Relaxed structures: RuGe2

Films of RuGe2 with (111) faces were cut to different thicknesses. Each has the bulk's composition, and bare surfaces. The in-plane lattice was held at the bulk's, and all atoms relaxed.

The (111) surface of RuGe2 (Fm-3m), 6.8 Å film, relaxed in PBEsol (Quantum ESPRESSO):
6
Lattice="4.1432 0 0 -2.0716 3.5881 0 0 0 18.0764" pbc="T T F"
Ge 0 0 6.653
Ru 2.072 1.196 7.362
Ge 0 2.392 8.246
Ge 2.072 1.196 9.831
Ru 0 2.392 10.715
Ge 0 0 11.423

The (111) surface of RuGe2 (Fm-3m), 10.2 Å film, relaxed in PBEsol (Quantum ESPRESSO):
9
Lattice="4.1432 0 0 -2.0716 3.5881 0 0 0 21.4607" pbc="T T F"
Ge 0 0 6.713
Ru 2.072 1.196 7.444
Ge 0 2.392 8.201
Ge 2.072 1.196 9.943
Ru 0 2.392 10.73
Ge 0 0 11.518
Ge 0 2.392 13.26
Ru 0 0 14.017
Ge 2.072 1.196 14.748

The (111) surface of RuGe2 (Fm-3m), 13.5 Å film, relaxed in PBEsol (Quantum ESPRESSO):
12
Lattice="4.1432 0 0 -2.0716 3.5881 0 0 0 24.845" pbc="T T F"
Ge 0 0 6.645
Ru 2.072 1.196 7.381
Ge 0 2.392 8.259
Ge 2.072 1.196 9.842
Ru 0 2.392 10.834
Ge 0 0 11.477
Ge 0 2.392 13.368
Ru 0 0 14.011
Ge 2.072 1.196 15.003
Ge 0 0 16.586
Ru 2.072 1.196 17.464
Ge 0 2.392 18.2

The (111) surface of RuGe2 (Fm-3m), 16.9 Å film, relaxed in PBEsol (Quantum ESPRESSO):
15
Lattice="4.1432 0 0 -2.0716 3.5881 0 0 0 28.2293" pbc="T T F"
Ge 0 0 6.642
Ru 2.072 1.196 7.333
Ge 0 2.392 8.231
Ge 2.072 1.196 9.828
Ru 0 2.392 10.765
Ge 0 0 11.563
Ge 0 2.392 13.293
Ru 0 0 14.115
Ge 2.072 1.196 14.936
Ge 0 0 16.666
Ru 2.072 1.196 17.465
Ge 0 2.392 18.401
Ge 2.072 1.196 19.999
Ru 0 2.392 20.896
Ge 0 0 21.587
